Trigonal Ca2MgN6C6O6 from first principles

Ca2MgN6C6O6 was modelled from Ba2MgN6C6O6 (R-3) by replacing Ba by Ca.

Method
The geometry is from HSE06 (our DFT code, 420 eV cutoff) under symmetry constraints. Single-point runs followed with LAK (VASP). Values from r2SCAN (our DFT code) and the machine-learned potential MACE-MPA-0 follow a separate relaxation.

Computing times, on virtual CPUs of a shared AMD EPYC server
Method | k-points | One run
HSE06 (our DFT code) | 3×3×3 | 61 s on 1 CPU
r2SCAN (our DFT code) | 4×4×4 | 29 s on 1 CPU
LAK (VASP) | 4×4×4 | not given
TASK (GPAW) | 4×4×4 | not given
RS-DDH (VASP) | 2×2×2 | not given
HSE06+BSE (VASP) | 4×4×4 | not given
MACE-MPA-0 | n/a | under 1 s on 1 CPU
One run is the wall time to compute the 21-atom cell from scratch, at fixed geometry with those k-points, plus any analysis of its bands, orbitals and charges, which differs between methods. One run of RS-DDH (VASP) leaves out the run for its permittivity. Semilocal runs correct the energies, forces and stresses of HSE06 (our DFT code) for a coarse k-mesh, and a single run's time leaves them out. The time of a method with +BSE in its name includes its semilocal bands and screening, but not the run whose gap it borrows.

The formation energy's elemental references include diamond-cubic C. The HSE06 k-mesh is coarse, which can put its gap about 0.05 eV off.

Structure
data_Ca2MgN6C6O6
_symmetry_space_group_name_H-M 'R-3'
_symmetry_Int_Tables_number 148
_cell_length_a 6.667
_cell_length_b 6.667
_cell_length_c 16.652
_cell_angle_alpha 90
_cell_angle_beta 90
_cell_angle_gamma 120
loop_
_atom_site_label
_atom_site_fract_x
_atom_site_fract_y
_atom_site_fract_z
C1 0.2178 0.0536 0.4144
N1 0.1065 0.611 0.0805
O1 0.0029 0.2376 0.0845
Mg1 0 0 0
Ca1 0 0 0.2037

Mg has 6 O at 2.11 Å; C has 2 N at 1.34 and 1 O at 1.29 Å.

Stability
At 0 K, HSE06 finds no imaginary vibration at the zone centre.

Properties
Property | Method and value
Band gap (eV) | HSE06 gives 5.77, r2SCAN gives 4.76, LAK gives 4.92
Formation energy (eV/atom) | HSE06 gives −1.210, r2SCAN gives −1.302, MACE-MPA-0 gives −1.302
Volume per atom (Å³) | HSE06 gives 10.17, r2SCAN gives 10.03, MACE-MPA-0 gives 10.36
Bulk modulus (GPa) | MACE-MPA-0 gives 82
Harmonic-mean hole mass (m_e) | r2SCAN gives 2.51
Shear modulus (GPa) | MACE-MPA-0 gives 33

In HSE06 the gap is direct. Excitons were added by the Bethe-Salpeter equation (HSE06+BSE, in VASP), on PBEsol bands moved rigidly to the gap of HSE06. In tests, such excitons' binding energies lay up to 35% above those of published calculations. The ions are held still. In a polar crystal their screening weakens the real binding, at times severalfold if it is well under 1 eV. The equation's k-mesh and limited bands can put its refractive index 5% off, or 10% near the absorption edge. HSE06's gap is often 1 to 3 eV too narrow in a wide-gap crystal, and about 1 eV in a thin film, which puts the excitons too low by as much, and an index up to 15% too high. In HSE06+BSE, the lowest direct exciton's binding energy is 1.52 eV, the lowest bright exciton's energy is 4.43 eV and the mean refractive index at 589 nm is 1.97. The binding energy counts from the smallest direct gap, and that exciton is dark or weak.